Relaxed structures: CaRuCuSi2

Films of CaRuCuSi2 with (100) faces were cut to different thicknesses. Each has the bulk's composition, and bare surfaces. The in-plane lattice was held at the bulk's, and all atoms relaxed.

CaRuCuSi2 (I-4m2), relaxed in r2SCAN+SOC:
{"group": "I-4m2", "cell": {"a": 4.016, "c": 10.118}, "sites": [["Ca", "2a", 0, 0, 0], ["Cu", "2d", 0, 0.5, 0.75], ["Ru", "2c", 0, 0.5, 0.25], ["Si", "4e", 0, 0, 0.3763]]}

The (100) surface of CaRuCuSi2 (I-4m2), 6.0 Å film, relaxed in r2SCAN:
15
Lattice="4.0174 0 0 0 10.1108 0 0 0 16.9775" pbc="T T F"
Si 2.009 1.301 6.289
Ca 2.009 4.896 6.428
Si 2.009 8.873 6.528
Ru 0 2.434 6.611
Cu 0 7.802 6.778
Ca 0 0.125 8.489
Cu 2.009 2.525 8.489
Si 0 3.787 8.489
Si 0 6.206 8.489
Ru 2.009 7.523 8.489
Cu 0 7.802 10.2
Ru 0 2.434 10.366
Si 2.009 8.873 10.45
Ca 2.009 4.896 10.549
Si 2.009 1.301 10.689

The (100) surface of CaRuCuSi2 (I-4m2), 6.0 Å film, relaxed in PBEsol:
15
Lattice="3.9805 0 0 0 10.1036 0 0 0 16.9775" pbc="T T F"
Si 1.99 1.287 6.303
Ca 1.99 4.887 6.449
Si 1.99 8.881 6.537
Ru 0 2.435 6.63
Cu 0 7.791 6.779
Ca 0 0.12 8.489
Cu 1.99 2.515 8.489
Si 0 3.805 8.489
Si 0 6.202 8.489
Ru 1.99 7.52 8.489
Cu 0 7.791 10.199
Ru 0 2.435 10.347
Si 1.99 8.881 10.441
Ca 1.99 4.887 10.529
Si 1.99 1.287 10.674

The (100) surface of CaRuCuSi2 (I-4m2), 6.0 Å film, relaxed in r2SCAN+SOC:
15
Lattice="4.0157 0 0 0 10.1184 0 0 0 16.9775" pbc="T T F"
Si 2.008 1.301 6.29
Ca 2.008 4.902 6.426
Si 2.008 8.878 6.528
Ru 0 2.436 6.614
Cu 0 7.806 6.778
Ca 0 0.124 8.489
Cu 2.008 2.528 8.489
Si 0 3.794 8.489
Si 0 6.211 8.489
Ru 2.008 7.527 8.489
Cu 0 7.806 10.2
Ru 0 2.436 10.363
Si 2.008 8.878 10.45
Ca 2.008 4.902 10.551
Si 2.008 1.301 10.687

The (100) surface of CaRuCuSi2 (I-4m2), 8.0 Å film, relaxed in r2SCAN:
20
Lattice="4.0174 0 0 0 10.1108 0 0 0 18.9662" pbc="T T F"
Si 2.009 1.378 6.273
Ca 2.009 4.742 6.438
Si 2.009 8.941 6.409
Cu 0 7.837 6.642
Ru 0 2.411 6.763
Ru 2.009 7.56 8.348
Ca 0 0.08 8.429
Si 0 6.242 8.369
Cu 2.009 2.522 8.642
Si 0 3.786 8.63
Cu 0 7.577 10.324
Si 2.009 8.841 10.337
Ca 2.009 5.136 10.538
Si 2.009 1.187 10.597
Ru 0 2.505 10.618
Ru 2.009 7.467 12.203
Cu 2.009 2.782 12.324
Ca 0 9.798 12.528
Si 0 3.885 12.557
Si 0 6.433 12.693

The (100) surface of CaRuCuSi2 (I-4m2), 8.0 Å film, relaxed in PBEsol:
20
Lattice="3.9805 0 0 0 10.1036 0 0 0 18.9662" pbc="T T F"
Si 1.99 1.352 6.305
Si 1.99 8.937 6.437
Ca 1.99 4.766 6.478
Cu 0 7.818 6.667
Ru 0 2.422 6.765
Ca 0 0.076 8.436
Si 0 6.23 8.391
Ru 1.99 7.553 8.373
Cu 1.99 2.513 8.624
Si 0 3.8 8.627
Cu 0 7.565 10.342
Si 1.99 8.852 10.339
Ca 1.99 5.127 10.53
Si 1.99 1.178 10.576
Ru 0 2.501 10.593
Ru 1.99 7.473 12.201
Cu 1.99 2.766 12.299
Si 0 3.885 12.529
Ca 0 9.818 12.489
Si 0 6.404 12.661

The (100) surface of CaRuCuSi2 (I-4m2), 8.0 Å film, relaxed in r2SCAN+SOC:
20
Lattice="4.0157 0 0 0 10.1184 0 0 0 18.9662" pbc="T T F"
Si 2.008 1.373 6.279
Ca 2.008 4.756 6.442
Si 2.008 8.946 6.416
Cu 0 7.842 6.648
Ru 0 2.416 6.754
Ca 0 0.08 8.43
Si 0 6.245 8.374
Ru 2.008 7.564 8.353
Cu 2.008 2.522 8.635
Si 0 3.788 8.624
Cu 0 7.581 10.331
Si 2.008 8.848 10.343
Ca 2.008 5.139 10.536
Si 2.008 1.186 10.592
Ru 0 2.505 10.613
Ru 2.008 7.475 12.212
Cu 2.008 2.783 12.318
Ca 0 9.815 12.524
Si 0 3.887 12.551
Si 0 6.432 12.688

The (100) surface of CaRuCuSi2 (I-4m2), 9.9 Å film, relaxed in r2SCAN:
25
Lattice="4.0174 0 0 0 10.1108 0 0 0 20.9549" pbc="T T F"
Si 2.009 1.328 6.284
Ca 2.009 4.893 6.417
Si 2.009 8.887 6.463
Ru 0 2.43 6.648
Cu 0 7.801 6.708
Ca 0 0.053 8.428
Si 0 6.254 8.443
Cu 2.009 2.53 8.517
Si 0 3.813 8.516
Ru 2.009 7.567 8.457
Si 2.009 1.211 10.477
Ru 0 2.498 10.477
Ca 2.009 5.074 10.477
Cu 0 7.552 10.477
Si 2.009 8.827 10.477
Cu 2.009 2.53 12.438
Si 0 3.813 12.439
Ca 0 0.053 12.527
Si 0 6.254 12.511
Ru 2.009 7.567 12.498
Cu 0 7.801 14.247
Ru 0 2.43 14.307
Ca 2.009 4.893 14.538
Si 2.009 8.887 14.492
Si 2.009 1.328 14.671

The (100) surface of CaRuCuSi2 (I-4m2), 9.9 Å film, relaxed in PBEsol:
25
Lattice="3.9805 0 0 0 10.1036 0 0 0 20.9549" pbc="T T F"
Si 1.99 1.309 6.316
Ca 1.99 4.892 6.455
Si 1.99 8.889 6.482
Ru 0 2.437 6.674
Cu 0 7.786 6.728
Ca 0 0.05 8.441
Cu 1.99 2.522 8.527
Si 0 3.823 8.534
Si 0 6.247 8.466
Ru 1.99 7.564 8.472
Si 1.99 1.198 10.477
Ru 0 2.494 10.477
Ca 1.99 5.074 10.477
Cu 0 7.552 10.477
Si 1.99 8.834 10.477
Cu 1.99 2.522 12.428
Si 0 3.823 12.421
Ca 0 0.05 12.514
Si 0 6.247 12.489
Ru 1.99 7.564 12.483
Cu 0 7.786 14.227
Ru 0 2.437 14.28
Ca 1.99 4.892 14.5
Si 1.99 8.889 14.473
Si 1.99 1.309 14.639

The (100) surface of CaRuCuSi2 (I-4m2), 9.9 Å film, relaxed in r2SCAN+SOC:
25
Lattice="4.0157 0 0 0 10.1184 0 0 0 20.9549" pbc="T T F"
Si 2.008 1.328 6.284
Ca 2.008 4.895 6.418
Si 2.008 8.896 6.462
Ru 0 2.433 6.649
Cu 0 7.807 6.707
Ca 0 0.053 8.427
Si 0 6.259 8.443
Cu 2.008 2.531 8.517
Si 0 3.818 8.517
Ru 2.008 7.574 8.455
Si 2.008 1.211 10.477
Ru 0 2.499 10.477
Ca 2.008 5.079 10.477
Cu 0 7.556 10.477
Si 2.008 8.832 10.477
Cu 2.008 2.531 12.438
Si 0 3.818 12.438
Ca 0 0.053 12.528
Si 0 6.259 12.512
Ru 2.008 7.574 12.5
Cu 0 7.807 14.247
Ru 0 2.433 14.305
Ca 2.008 4.895 14.537
Si 2.008 8.896 14.493
Si 2.008 1.328 14.671

The (100) surface of CaRuCuSi2 (I-4m2), 11.9 Å film, relaxed in r2SCAN:
30
Lattice="4.0174 0 0 0 10.1108 0 0 0 22.9436" pbc="T T F"
Si 2.009 1.343 6.278
Ca 2.009 4.862 6.415
Si 2.009 8.898 6.443
Ru 0 2.433 6.654
Cu 0 7.813 6.679
Ca 0 0.07 8.412
Si 0 6.254 8.414
Ru 2.009 7.572 8.425
Cu 2.009 2.54 8.53
Si 0 3.812 8.528
Cu 0 7.556 10.427
Si 2.009 8.837 10.432
Si 2.009 1.232 10.492
Ru 0 2.505 10.508
Ca 2.009 5.049 10.481
Ru 2.009 7.56 12.435
Cu 2.009 2.501 12.517
Si 0 3.781 12.512
Si 0 6.287 12.451
Ca 0 10.104 12.462
Cu 0 7.595 14.414
Si 2.009 8.867 14.416
Si 2.009 1.199 14.53
Ru 0 2.516 14.519
Ca 2.009 5.125 14.532
Cu 2.009 2.758 16.264
Ru 2.009 7.489 16.289
Si 0 3.843 16.5
Ca 0 9.918 16.528
Si 0 6.398 16.665

The (100) surface of CaRuCuSi2 (I-4m2), 11.9 Å film, relaxed in PBEsol:
30
Lattice="3.9805 0 0 0 10.1036 0 0 0 22.9436" pbc="T T F"
Si 1.99 1.325 6.316
Ca 1.99 4.857 6.465
Si 1.99 8.901 6.475
Ru 0 2.436 6.696
Cu 0 7.799 6.71
Ca 0 0.065 8.434
Si 0 6.247 8.444
Ru 1.99 7.568 8.453
Cu 1.99 2.533 8.553
Si 0 3.826 8.556
Cu 0 7.554 10.441
Si 1.99 8.845 10.443
Si 1.99 1.218 10.501
Ru 0 2.504 10.514
Ca 1.99 5.047 10.491
Si 0 6.27 12.443
Ru 1.99 7.555 12.43
Cu 1.99 2.503 12.503
Si 0 3.793 12.5
Ca 0 10.099 12.453
Cu 0 7.585 14.391
Si 1.99 8.877 14.388
Si 1.99 1.195 14.499
Ru 0 2.517 14.49
Ca 1.99 5.116 14.51
Cu 1.99 2.747 16.233
Ru 1.99 7.488 16.248
Si 0 3.849 16.468
Ca 0 9.909 16.479
Si 0 6.377 16.627

The (100) surface of CaRuCuSi2 (I-4m2), 11.9 Å film, relaxed in r2SCAN+SOC:
30
Lattice="4.0157 0 0 0 10.1184 0 0 0 22.9436" pbc="T T F"
Si 2.008 1.342 6.279
Ca 2.008 4.866 6.415
Si 2.008 8.907 6.445
Ru 0 2.437 6.654
Cu 0 7.82 6.682
Ca 0 0.07 8.413
Si 0 6.258 8.416
Ru 2.008 7.576 8.425
Cu 2.008 2.541 8.53
Si 0 3.815 8.528
Cu 0 7.562 10.427
Si 2.008 8.845 10.431
Si 2.008 1.232 10.492
Ru 0 2.508 10.509
Ca 2.008 5.052 10.482
Ru 2.008 7.567 12.435
Cu 2.008 2.503 12.516
Si 0 3.785 12.512
Si 0 6.291 12.451
Ca 0 10.111 12.462
Cu 0 7.6 14.414
Si 2.008 8.874 14.415
Si 2.008 1.198 14.528
Ru 0 2.517 14.519
Ca 2.008 5.129 14.531
Cu 2.008 2.761 16.262
Ru 2.008 7.496 16.289
Si 0 3.848 16.499
Ca 0 9.925 16.528
Si 0 6.402 16.665
